Crystal record: Ag3PdAu2Sn8 (Pm)

This crystal was derived from Pd2AuSn4 (R-3m) by replacing 75% of the Pd by Ag in an ordered pattern.

The geometry is from r2SCAN (our DFT code, 500 eV cutoff) under symmetry constraints. Values from PBEsol (our DFT code) and the machine-learned potential PET-MAD-S 1.6 follow a separate relaxation.

Computing times, on virtual CPUs of a shared AMD EPYC server
Method | k-points | One run
r2SCAN (our DFT code) | 10×6×5 | 6.2 min on 2 CPUs
r2SCAN (VASP) | 10×6×5 | not given
PBEsol (our DFT code) | 10×6×5 | 3.8 min on 2 CPUs
HSE06 (our DFT code) | 10×6×5 | 3 min on 16 CPUs
PET-MAD-S 1.6 | n/a | under 1 s on 1 CPU
PBEsol+DMFT (w2dynamics) | 8×4×4 | not given
One run is the wall time to compute the 14-atom cell from scratch, at fixed geometry with those k-points, plus any analysis of its bands, orbitals and charges, which differs between methods. DMFT's k-points and times are for primitive cells, which can have fewer atoms, and one run covers its bands and all the iterations of its loop.

The density of states is a broadened average over interpolated bands, and can be 20% or more from the value at the Fermi level itself.

The crystal is monoclinic (Pm). Its primitive cell in extended XYZ format, in Å:
14
Lattice="2.2245 3.8529 0 6.7246 -3.8825 0.0173 2.2234 -1.2837 -9.5242" pbc="T T T"
Ag 6.71 -1.306 -6.726
Ag 2.225 -1.284 -6.727
Ag 4.463 -0.008 -2.769
Pd 6.697 -3.866 -2.805
Sn 6.744 -1.325 -3.762
Sn 2.164 -1.249 -3.816
Sn 4.477 -0.016 -5.613
Sn 6.706 -3.872 -5.582
Sn 4.47 -2.581 -8.285
Sn 8.946 -2.596 -8.274
Sn 4.56 -2.633 -1.295
Sn 2.169 1.317 -1.373
Au 0.025 -0.015 0
Au 4.481 -0.019 -0.005

At 0 K, PET-MAD-S 1.6 finds no imaginary vibration in a supercell of 28 atoms. Its r2SCAN energy of mixing from Pd2AuSn4 and Ag2AuSn4 in the R-3m structure is +7 meV/atom.

Formation energy (eV/atom): r2SCAN gives −0.056, PBEsol gives −0.153, PET-MAD-S 1.6 gives −0.055
Volume per atom (Å³): r2SCAN gives 23.52, PBEsol gives 22.96, PET-MAD-S 1.6 gives 23.48
Bulk modulus (GPa): PET-MAD-S 1.6 gives 67
Density of states within 0.4 eV of E_F (states/eV per atom): r2SCAN gives 0.38, PBEsol gives 0.39

It has no band gap in r2SCAN. It has none in HSE06 either. Dynamical mean-field theory (PBEsol+DMFT in w2dynamics; U = 5.1 eV and J = 0.7 eV on Pd d) describes the paramagnet at 600 K. Such results depend on U and J. The paramagnet is a Fermi liquid. It has a mass enhancement of 1.0 and no large unscreened d moment.